Relaxed structures: SiGe

In SiGe, one Si atom in 16 (site 2 of 2) was replaced by Al, In or Sb. All runs used one cell of 32 atoms, in which the atoms and the lattice relaxed.

Al substituting for Si (site 2 of 2) in SiGe (P63mc), 1 in 16, relaxed in r2SCAN (VASP):
{"group": "P3m1", "cell": {"a": 7.843, "c": 12.919}, "sites": [["Al", "1a", 0, 0, 0.347], ["Ge", "1a", 0, 0, 0.1575], ["Ge", "1b", "1/3", "2/3", 0.6619], ["Ge", "1c", "2/3", "1/3", 0.0917], ["Ge", "1c", "2/3", "1/3", 0.5893], ["Ge", "3d", 0.0017, 0.5009, 0.1593], ["Ge", "3d", 0.1659, 0.3318, 0.0889], ["Ge", "3d", 0.1683, 0.3365, 0.5902], ["Ge", "3d", 0.3331, 0.1665, 0.6582], ["Si", "1b", "1/3", "2/3", 0.8467], ["Si", "1c", "2/3", "1/3", 0.4031], ["Si", "1c", "2/3", "1/3", 0.9053], ["Si", "3d", 0.0031, 0.5015, 0.3474], ["Si", "3d", 0.1671, 0.3341, 0.9039], ["Si", "3d", 0.1693, 0.3387, 0.4056], ["Si", "3d", 0.3337, 0.1669, 0.8458]]}

Al substituting for Si (site 2 of 2) in SiGe (P63mc), 1 in 16, relaxed in PBEsol (GPAW):
{"group": "P3m1", "cell": {"a": 7.853, "c": 12.933}, "sites": [["Al", "1a", 0, 0, 0.3475], ["Ge", "1a", 0, 0, 0.1577], ["Ge", "1b", "1/3", "2/3", 0.662], ["Ge", "1c", "2/3", "1/3", 0.0918], ["Ge", "1c", "2/3", "1/3", 0.5891], ["Ge", "3d", 0.0018, 0.5009, 0.1595], ["Ge", "3d", 0.1659, 0.3318, 0.0888], ["Ge", "3d", 0.1683, 0.3366, 0.59], ["Ge", "3d", 0.333, 0.1665, 0.6582], ["Si", "1b", "1/3", "2/3", 0.8471], ["Si", "1c", "2/3", "1/3", 0.4027], ["Si", "1c", "2/3", "1/3", 0.9052], ["Si", "3d", 0.0031, 0.5016, 0.3477], ["Si", "3d", 0.167, 0.3341, 0.9036], ["Si", "3d", 0.1693, 0.3386, 0.4052], ["Si", "3d", 0.3338, 0.1669, 0.846]]}

In substituting for Si (site 2 of 2) in SiGe (P63mc), 1 in 16, relaxed in r2SCAN (VASP):
{"group": "P3m1", "cell": {"a": 7.873, "c": 12.959}, "sites": [["Ge", "1a", 0, 0, 0.1483], ["Ge", "1b", "1/3", "2/3", 0.6636], ["Ge", "1c", "2/3", "1/3", 0.0921], ["Ge", "1c", "2/3", "1/3", 0.5899], ["Ge", "3d", 0.0016, 0.5008, 0.1585], ["Ge", "3d", 0.1673, 0.3346, 0.0876], ["Ge", "3d", 0.1688, 0.3376, 0.5922], ["Ge", "3d", 0.3336, 0.1668, 0.6583], ["In", "1a", 0, 0, 0.3455], ["Si", "1b", "1/3", "2/3", 0.8469], ["Si", "1c", "2/3", "1/3", 0.4041], ["Si", "1c", "2/3", "1/3", 0.9055], ["Si", "3d", 0.0022, 0.5011, 0.3466], ["Si", "3d", 0.1675, 0.335, 0.9031], ["Si", "3d", 0.1751, 0.3503, 0.4091], ["Si", "3d", 0.3339, 0.167, 0.8461]]}

In substituting for Si (site 2 of 2) in SiGe (P63mc), 1 in 16, relaxed in PBEsol (GPAW):
{"group": "P3m1", "cell": {"a": 7.88, "c": 12.963}, "sites": [["Ge", "1a", 0, 0, 0.1496], ["Ge", "1b", "1/3", "2/3", 0.6638], ["Ge", "1c", "2/3", "1/3", 0.0922], ["Ge", "1c", "2/3", "1/3", 0.5896], ["Ge", "3d", 0.0017, 0.5008, 0.1586], ["Ge", "3d", 0.1671, 0.3343, 0.0877], ["Ge", "3d", 0.1689, 0.3378, 0.5921], ["Ge", "3d", 0.3336, 0.1668, 0.6582], ["In", "1a", 0, 0, 0.3462], ["Si", "1b", "1/3", "2/3", 0.8475], ["Si", "1c", "2/3", "1/3", 0.4035], ["Si", "1c", "2/3", "1/3", 0.9053], ["Si", "3d", 0.0022, 0.5011, 0.3467], ["Si", "3d", 0.1673, 0.3347, 0.9028], ["Si", "3d", 0.1748, 0.3495, 0.4085], ["Si", "3d", 0.334, 0.167, 0.8462]]}

Sb substituting for Si (site 2 of 2) in SiGe (P63mc), 1 in 16, relaxed in r2SCAN (VASP):
{"group": "P3m1", "cell": {"a": 7.903, "c": 12.881}, "sites": [["Ge", "1a", 0, 0, 0.1416], ["Ge", "1b", "1/3", "2/3", 0.6613], ["Ge", "1c", "2/3", "1/3", 0.0911], ["Ge", "1c", "2/3", "1/3", 0.5912], ["Ge", "3d", 0.1676, 0.3352, 0.5946], ["Ge", "3d", 0.1696, 0.3392, 0.0889], ["Ge", "3d", 0.3341, 0.167, 0.6583], ["Ge", "3d", 0.5002, 0.0004, 0.1577], ["Sb", "1a", 0, 0, 0.3464], ["Si", "1b", "1/3", "2/3", 0.8479], ["Si", "1c", "2/3", "1/3", 0.4048], ["Si", "1c", "2/3", "1/3", 0.904], ["Si", "3d", 0.167, 0.3341, 0.9027], ["Si", "3d", 0.1795, 0.3591, 0.4096], ["Si", "3d", 0.3331, 0.1665, 0.8467], ["Si", "3d", 0.5008, 0.0016, 0.3455]]}

Sb substituting for Si (site 2 of 2) in SiGe (P63mc), 1 in 16, relaxed in PBEsol (GPAW):
{"group": "P3m1", "cell": {"a": 7.911, "c": 12.891}, "sites": [["Ge", "1a", 0, 0, 0.1412], ["Ge", "1b", "1/3", "2/3", 0.6614], ["Ge", "1c", "2/3", "1/3", 0.0908], ["Ge", "1c", "2/3", "1/3", 0.5916], ["Ge", "3d", 0.1674, 0.3349, 0.5951], ["Ge", "3d", 0.1697, 0.3395, 0.0887], ["Ge", "3d", 0.3342, 0.1671, 0.6587], ["Ge", "3d", 0.5003, 0.0006, 0.1575], ["Sb", "1a", 0, 0, 0.346], ["Si", "1b", "1/3", "2/3", 0.8482], ["Si", "1c", "2/3", "1/3", 0.4049], ["Si", "1c", "2/3", "1/3", 0.9035], ["Si", "3d", 0.167, 0.334, 0.9022], ["Si", "3d", 0.1792, 0.3584, 0.4096], ["Si", "3d", 0.3331, 0.1666, 0.8471], ["Si", "3d", 0.501, 0.002, 0.3453]]}
